Orthorhombic Pb5Sn2S7 from first principles

Pb5Sn2S7 was modelled from Pb5Sn2Se7 (Immm; itself made from PbSe by substitution) by rearranging the Sn and Pb atoms into a pattern of space group Immm, then replacing Se by S.

Structure relaxed by r2SCAN in the program VASP. Also run on that structure: the hybrid HSE06 (VASP). Relaxed separately: PBEsol (VASP) and the machine-learned potential PET-MAD-S 1.6.

Computing times, on virtual CPUs of a shared Intel Xeon server
Method | k-points | One run
r2SCAN (VASP) | 6×6×6 | 3.7 min on 8 CPUs
PBEsol (VASP) | 6×6×6 | 2.7 min on 6 CPUs
HSE06 (VASP) | 3×3×3 | 6.5 min on 16 CPUs
PET-MAD-S 1.6 | n/a | under 1 s on 1 CPU
One run is the wall time to compute the 14-atom cell from scratch, at fixed geometry with those k-points, plus any analysis of its bands, orbitals and charges, which differs between methods.

Spin-orbit coupling is left out of the properties listed below, though the crystal holds Pb. The formation energy's elemental references include the S8 molecule.

Band gap (eV): r2SCAN gives 0.23, HSE06 gives 0.39, PBEsol gives 0.00
Formation energy (eV/atom): r2SCAN gives −0.592, PBEsol gives −0.522, PET-MAD-S 1.6 gives −0.623
Volume per atom (Å³): r2SCAN gives 26.08, PBEsol gives 25.12, PET-MAD-S 1.6 gives 26.22

The r2SCAN gap is so narrow that the bands may be crossed or inverted.

At 0 K, PET-MAD-S 1.6 finds it unstable, with imaginary vibration at the zone centre (down to 123i cm⁻¹).

data_Pb5Sn2S7
_symmetry_space_group_name_H-M 'Immm'
_symmetry_Int_Tables_number 71
_cell_length_a 4.192
_cell_length_b 5.934
_cell_length_c 29.361
_cell_angle_alpha 90
_cell_angle_beta 90
_cell_angle_gamma 90
loop_
_atom_site_label
_atom_site_fract_x
_atom_site_fract_y
_atom_site_fract_z
S1 0.5 0 0.073
S2 0 0.5 0.1439
S3 0.5 0 0.2115
S4 0 0.5 0
Sn1 0 0 0.1429
Pb1 0 0 0
Pb2 0 0 0.428
Pb3 0 0 0.2853

Sn has 6 S at 2.91 to 2.97 Å; Pb has 6 S at 2.95 to 3.02 Å.